Relaxed structures: Ni2GeSi

Films of Ni2GeSi with (010) faces were cut to different thicknesses. Each has the bulk's composition, and bare surfaces. Indices refer to the conventional cell of the ordered crystal (Pmc21). The in-plane lattice was held at the bulk's, and all atoms relaxed.

Ni2GeSi (Pmc21), relaxed in LDA (VASP):
{"group": "Pmc2_1", "cell": {"a": 3.397, "b": 5.587, "c": 5.138}, "sites": [["Ge", "2a", 0, 0.3384, 0.1834], ["Ni", "2a", 0, 0.0584, 0.5101], ["Ni", "2b", 0.5, 0.4355, 0.494], ["Si", "2b", 0.5, 0.1593, 0.8126]]}

The (010) surface of Ni2GeSi (Pmc21), 5.6 Å film, relaxed in LDA (VASP):
8
Lattice="5.1384 0 0 0 3.3974 0 0 0 17.8662" pbc="T T F"
Ni 4.989 1.699 6.925
Ge 3.458 0 6.951
Si 1.706 1.699 8.116
Ni 0.124 0 8.628
Ni 2.693 0 9.238
Si 4.275 1.699 9.75
Ge 0.889 0 10.915
Ni 2.42 1.699 10.941

The (010) surface of Ni2GeSi (Pmc21), 11.2 Å film, relaxed in LDA (VASP):
16
Lattice="5.1384 0 0 0 3.3974 0 0 0 23.4535" pbc="T T F"
Ni 4.966 1.699 6.878
Ge 3.423 0 6.976
Si 1.658 1.699 8.093
Ni 0.065 0 8.625
Ni 2.667 0 9.272
Si 4.213 1.699 9.813
Ge 0.981 0 10.823
Ni 2.581 1.699 11.371
Ni 0.011 1.699 12.082
Ge 3.55 0 12.631
Si 1.644 1.699 13.64
Ni 0.098 0 14.181
Ni 2.634 0 14.829
Si 4.227 1.699 15.361
Ge 0.854 0 16.478
Ni 2.397 1.699 16.575

The (010) surface of Ni2GeSi (Pmc21), 16.8 Å film, relaxed in LDA (VASP):
24
Lattice="5.1384 0 0 0 3.3974 0 0 0 29.0408" pbc="T T F"
Ni 4.949 1.699 6.88
Ge 3.403 0 6.97
Si 1.648 1.699 8.081
Ni 0.049 0 8.622
Ni 2.652 0 9.27
Si 4.196 1.699 9.806
Ge 0.967 0 10.821
Ni 2.569 1.699 11.374
Ni 5.136 1.699 12.089
Ge 3.542 0 12.632
Si 1.637 1.699 13.628
Ni 0.083 0 14.193
Ni 2.652 0 14.848
Si 4.207 1.699 15.413
Ge 0.973 0 16.409
Ni 2.567 1.699 16.952
Ni 0 1.699 17.667
Ge 3.536 0 18.22
Si 1.627 1.699 19.235
Ni 0.082 0 19.771
Ni 2.619 0 20.418
Si 4.217 1.699 20.959
Ge 0.834 0 22.071
Ni 2.38 1.699 22.161
